Relaxed structures: Tl2O

Sheets with different numbers of (0001) layers were taken from layered Tl2O, stacked as in the bulk. Each sheet stands free in vacuum, and its atoms and in-plane lattice relaxed.

Tl2O (R-3m), relaxed in PBE+D3(BJ) (Quantum ESPRESSO):
{"group": "R-3m", "cell": {"a": 3.575, "c": 37.495}, "sites": [["O", "6c", 0, 0, 0.4167], ["Tl", "6c", 0, 0, 0.1234], ["Tl", "6c", 0, 0, 0.2904]]}

Tl2O (R-3m), relaxed in r2SCAN+D4 (VASP):
{"group": "R-3m", "cell": {"a": 3.529, "c": 38.533}, "sites": [["O", "6c", 0, 0, 0.4165], ["Tl", "6c", 0, 0, 0.1223], ["Tl", "6c", 0, 0, 0.2895]]}

A sheet of Tl2O (R-3m), 1 layer, relaxed in PBE+D3(BJ) (Quantum ESPRESSO):
3
Lattice="3.5506 0 0 -1.7753 3.0749 0 0 0 16.0245" pbc="T T F"
Tl 0 2.05 6.481
O 1.775 1.025 8.014
Tl 0 0 9.547

A sheet of Tl2O (R-3m), 1 layer, relaxed in r2SCAN+D4 (VASP):
3
Lattice="3.5064 0 0 -1.7532 3.0366 0 0 0 16.0245" pbc="T T F"
Tl 0 2.024 6.488
O 1.753 1.012 8.014
Tl 0 0 9.54

A sheet of Tl2O (R-3m), 2 layers, relaxed in PBE+D3(BJ) (Quantum ESPRESSO) (doubtful):
6
Lattice="3.5657 0 0 -1.7829 3.088 0 0 0 22.3067" pbc="T T F"
Tl 0 2.059 6.48
O 1.783 1.029 8.006
Tl 0 0 9.518
Tl 0 2.059 12.789
O 1.783 1.029 14.301
Tl 0 0 15.827

A sheet of Tl2O (R-3m), 2 layers, relaxed in r2SCAN+D4 (VASP):
6
Lattice="3.5164 0 0 -1.7582 3.0453 0 0 0 22.3067" pbc="T T F"
Tl 0 2.03 6.377
O 1.758 1.015 7.899
Tl 0 0 9.415
Tl 0 2.03 12.891
O 1.758 1.015 14.408
Tl 0 0 15.93

A sheet of Tl2O (R-3m), 4 layers, relaxed in PBE+D3(BJ) (Quantum ESPRESSO):
12
Lattice="3.5653 0 0 -1.7826 3.0876 0 0 0 34.8451" pbc="T T F"
Tl 0 2.058 6.42
O 1.783 1.029 7.948
Tl 0 0 9.461
Tl 0 2.058 12.758
O 1.783 1.029 14.27
Tl 0 0 15.791
Tl 1.783 1.029 19.055
O 0 0 20.576
Tl 0 2.058 22.087
Tl 1.783 1.029 25.384
O 0 0 26.898
Tl 0 2.058 28.426

A sheet of Tl2O (R-3m), 4 layers, relaxed in r2SCAN+D4 (VASP):
12
Lattice="3.5193 0 0 -1.7596 3.0478 0 0 0 34.8451" pbc="T T F"
Tl 0 2.032 6.145
O 1.76 1.016 7.667
Tl 0 0 9.182
Tl 0 2.032 12.67
O 1.76 1.016 14.184
Tl 0 0 15.703
Tl 1.76 1.016 19.142
O 0 0 20.661
Tl 0 2.032 22.175
Tl 1.76 1.016 25.663
O 0 0 27.178
Tl 0 2.032 28.7
